Relaxed structures: Al

In pure Al, every Al atom was replaced by V or Ta. Each began in the structure of Al, and the atoms and the lattice relaxed within its symmetry.

Ta (P63/mmc), unstable to distortion according to a learned potential, relaxed in rSCAN (GPAW):
{"group": "P6_3/mmc", "cell": {"a": 2.885, "c": 5.127}, "sites": [["Ta", "2c", "1/3", "2/3", 0.25]]}
